Computed properties of Bi2Sb2SeSTe4 (P2/m)

Bi2Sb2SeSTe4 was built from BiSbSeTe2 (P2/m; itself made from Sb2SeTe2 by substitution) by replacing 50% of the Se by S in an ordered pattern.

We optimised the atoms and lattice with plane-wave r2SCAN+D3(BJ) in our DFT code, keeping the symmetry. We then ran the hybrid HSE06+D3(BJ) (VASP) on the result. For comparison we relaxed it with rVV10 (our DFT code).

Computing times, on virtual CPUs of a shared AMD EPYC server
Method | k-points | One run
r2SCAN+D3(BJ) (our DFT code) | 4×6×3 | 76 s on 1 CPU
r2SCAN+D3(BJ) (VASP) | 4×6×3 | not given
rVV10 (our DFT code) | 4×6×3 | 54 s on 1 CPU
SCAN+rVV10 (VASP) | 4×6×3 | not given
SCAN (VASP) | 4×6×3 | not given
r2SCAN0 (VASP) | 2×3×2 | not given
HSE06+D3(BJ) (VASP) | 2×3×2 | not given
One run is the wall time to compute the 10-atom cell from scratch, at fixed geometry with those k-points, plus any analysis of its bands, orbitals and charges, which differs between methods.

Spin-orbit coupling is left out of the properties listed below, though the crystal holds Bi, Sb and Te. The formation energy's elemental references include the S8 molecule.

data_Bi2Sb2SeSTe4
_symmetry_space_group_name_H-M 'P2/m'
_symmetry_Int_Tables_number 10
_cell_length_a 7.328
_cell_length_b 4.227
_cell_length_c 10.435
_cell_angle_alpha 90
_cell_angle_beta 103.64
_cell_angle_gamma 90
loop_
_atom_site_label
_atom_site_fract_x
_atom_site_fract_y
_atom_site_fract_z
S1 0.5 0 0.5
Se1 0 0.5 0.5
Sb1 0.6044 0.5 0.3293
Te1 0.7114 0 0.1611
Te2 0.2261 0.5 0.1481
Bi1 0.1157 0 0.3243

Property | r2SCAN+D3(BJ) | HSE06+D3(BJ) | rVV10
Band gap (eV) | 0.37 | 0.53 | 0.00
Formation energy (eV/atom) | −0.274 | n/a | −0.253
Volume per atom (Å³) | 31.41 | n/a | 32.54
Bulk modulus (GPa) | n/a | n/a | 34

In r2SCAN+D3(BJ) the gap is direct. r2SCAN0 typically makes a semiconductor's gap 0.7 eV too wide. The hybrid r2SCAN0 in the program VASP disagrees on the band gap, giving 1.16 eV.

At 0 K, r2SCAN+D3(BJ) finds no imaginary vibration at the zone centre. Its r2SCAN+D3(BJ) energy of mixing from BiSbSeTe2 and BiSbSTe2 in the P2/m structure is +4 meV/atom.